Relaxed structures: Ca5PdAg4

In Ca5PdAg4, every Ag atom was replaced by Cu, Cd or Au. Each began in the structure of Ca5PdAg4, and the atoms and the lattice relaxed within its symmetry.

Ca5PdAg4 (P4/mmm), relaxed in LDA (VASP):
{"group": "P4/mmm", "cell": {"a": 3.532, "c": 17.812}, "sites": [["Ag", "2h", 0.5, 0.5, 0.102], ["Ag", "2h", 0.5, 0.5, 0.3061], ["Ca", "1a", 0, 0, 0], ["Ca", "2g", 0, 0, 0.2036], ["Ca", "2g", 0, 0, 0.4078], ["Pd", "1d", 0.5, 0.5, 0.5]]}

Ca5PdCu4 (P4/mmm), relaxed in PBEsol (our DFT code):
{"group": "P4/mmm", "cell": {"a": 3.503, "c": 17.326}, "sites": [["Ca", "1a", 0, 0, 0], ["Ca", "2g", 0, 0, 0.2003], ["Ca", "2g", 0, 0, 0.4024], ["Cu", "2h", 0.5, 0.5, 0.1004], ["Cu", "2h", 0.5, 0.5, 0.3006], ["Pd", "1d", 0.5, 0.5, 0.5]]}

Ca5PdCu4 (P4/mmm), relaxed in LDA (VASP):
{"group": "P4/mmm", "cell": {"a": 3.446, "c": 17.013}, "sites": [["Ca", "1a", 0, 0, 0], ["Ca", "2g", 0, 0, 0.2], ["Ca", "2g", 0, 0, 0.402], ["Cu", "2h", 0.5, 0.5, 0.1003], ["Cu", "2h", 0.5, 0.5, 0.3001], ["Pd", "1d", 0.5, 0.5, 0.5]]}

Ca5PdCd4 (P4/mmm), relaxed in PBEsol (our DFT code):
{"group": "P4/mmm", "cell": {"a": 3.672, "c": 18.881}, "sites": [["Ca", "1a", 0, 0, 0], ["Ca", "2g", 0, 0, 0.2069], ["Ca", "2g", 0, 0, 0.4134], ["Cd", "2h", 0.5, 0.5, 0.1031], ["Cd", "2h", 0.5, 0.5, 0.3107], ["Pd", "1d", 0.5, 0.5, 0.5]]}

Ca5PdCd4 (P4/mmm), relaxed in LDA (VASP):
{"group": "P4/mmm", "cell": {"a": 3.612, "c": 18.472}, "sites": [["Ca", "1a", 0, 0, 0], ["Ca", "2g", 0, 0, 0.2067], ["Ca", "2g", 0, 0, 0.4131], ["Cd", "2h", 0.5, 0.5, 0.1029], ["Cd", "2h", 0.5, 0.5, 0.3107], ["Pd", "1d", 0.5, 0.5, 0.5]]}

Ca5PdAu4 (P4/mmm), relaxed in PBEsol (our DFT code):
{"group": "P4/mmm", "cell": {"a": 3.549, "c": 17.768}, "sites": [["Au", "2h", 0.5, 0.5, 0.1016], ["Au", "2h", 0.5, 0.5, 0.3049], ["Ca", "1a", 0, 0, 0], ["Ca", "2g", 0, 0, 0.2026], ["Ca", "2g", 0, 0, 0.4048], ["Pd", "1d", 0.5, 0.5, 0.5]]}

Ca5PdAu4 (P4/mmm), relaxed in LDA (VASP):
{"group": "P4/mmm", "cell": {"a": 3.495, "c": 17.524}, "sites": [["Au", "2h", 0.5, 0.5, 0.1017], ["Au", "2h", 0.5, 0.5, 0.3051], ["Ca", "1a", 0, 0, 0], ["Ca", "2g", 0, 0, 0.2029], ["Ca", "2g", 0, 0, 0.405], ["Pd", "1d", 0.5, 0.5, 0.5]]}

Ca5PdCu4 (P4/mmm), held on the lattice of Ca5PdAg4, relaxed in r2SCAN (our DFT code):
{"group": "P4/mmm", "cell": {"a": 3.64, "c": 18.34}, "sites": [["Ca", "1a", 0, 0, 0], ["Ca", "2g", 0, 0, 0.2009], ["Ca", "2g", 0, 0, 0.4043], ["Cu", "2h", 0.5, 0.5, 0.1011], ["Cu", "2h", 0.5, 0.5, 0.3018], ["Pd", "1d", 0.5, 0.5, 0.5]]}

Ca5PdCu4 (P4/mmm), held on the lattice of Ca5PdAg4, relaxed in PBEsol (our DFT code):
{"group": "P4/mmm", "cell": {"a": 3.6, "c": 18.103}, "sites": [["Ca", "1a", 0, 0, 0], ["Ca", "2g", 0, 0, 0.2007], ["Ca", "2g", 0, 0, 0.4042], ["Cu", "2h", 0.5, 0.5, 0.1008], ["Cu", "2h", 0.5, 0.5, 0.3014], ["Pd", "1d", 0.5, 0.5, 0.5]]}

Ca5PdCu4 (P4/mmm), held on the lattice of Ca5PdAg4, relaxed in LDA (VASP):
{"group": "P4/mmm", "cell": {"a": 3.532, "c": 17.809}, "sites": [["Ca", "1a", 0, 0, 0], ["Ca", "2g", 0, 0, 0.2006], ["Ca", "2g", 0, 0, 0.4039], ["Cu", "2h", 0.5, 0.5, 0.1008], ["Cu", "2h", 0.5, 0.5, 0.301], ["Pd", "1d", 0.5, 0.5, 0.5]]}
